WAg2Cu (Pmmm)

This crystal was built from WRh2Cu (Pmmm) by replacing Rh by Ag.

Method
r2SCAN: meta-GGA DFT, gave the structure
HSE06: hybrid DFT, relaxed for itself

Computing times, on virtual CPUs of a shared AMD EPYC server
Method | k-points | One run
r2SCAN | 14×11×7 | 54 s on 1 CPU
r2SCAN+D3(BJ)-ATM | 14×11×7 | 25 s on 1 CPU
HSE06 | 11×9×6 | 41 s on 4 CPUs
One run is the wall time to compute the 4-atom cell from scratch, at fixed geometry with those k-points, plus any analysis of its bands, orbitals and charges, which differs between methods.

A machine-learned potential finds that this structure, once disturbed, distorts and gains at least 9 meV per atom. The plasma energy is the unscreened one, from the bands' slopes on the Fermi surface, which was sampled on a fine grid of its own, and not on the k-mesh. It is not the plasmon's energy, which is shifted by transitions between bands. Among metals that have been measured, Drude fits to optical data mostly come within 10% of such values for simple and noble metals. They are up to about 40% lower for transition metals and their compounds, and lower still for strongly correlated ones. The mean over directions is a root mean square. Spin-orbit coupling can matter with W: in tests on metals with 5d elements, it lowered the plasma energy by 5% typically and 17% at most. The product ρλ of resistivity and mean free path follows from the Fermi surface alone, which was sampled on a fine grid of its own, and not on the k-mesh. It assumes one mean free path λ for all electrons, and gives neither ρ nor λ by itself. The smaller it is, the less resistivity a thin film's or wire's surfaces add. As a guide to real films it is rough: among metals that have been measured, fits to resistivity against thickness match it for some, and are larger for most, at times tenfold. The mean over directions is a harmonic one. Spin-orbit coupling can matter with W: in tests on W and Pt, it raised ρλ by 10 to 25%. HSE06 tends to make a metal's bands too wide and its moments too large, so a GGA is often nearer to measurement.

Properties
Formation energy (eV/atom): r2SCAN gives 0.645, HSE06 gives 0.701
Volume per atom (Å³): r2SCAN gives 15.44, HSE06 gives 15.67
Drude plasma energy (mean over directions), in eV: r2SCAN gives 5.08
Resistivity times mean free path, ρλ (mean over directions), in 10⁻¹⁶ Ω m²: r2SCAN gives 12.27

It has no band gap in r2SCAN. It has none in HSE06 either.

Stability
At 0 K, PBEsol in a DFT program finds almost no stiffness against one strain. In r2SCAN it is unstable against its elements.

Structure
{"space_group": "Pmmm (No. 47)", "abc_angstrom": [2.648, 4.186, 5.574], "angles": [90, 90, 90], "sites": [["Cu", "1c", 0, 0, 0.5], ["Ag", "2t", 0.5, 0.5, 0.2537], ["W", "1a", 0, 0, 0]]}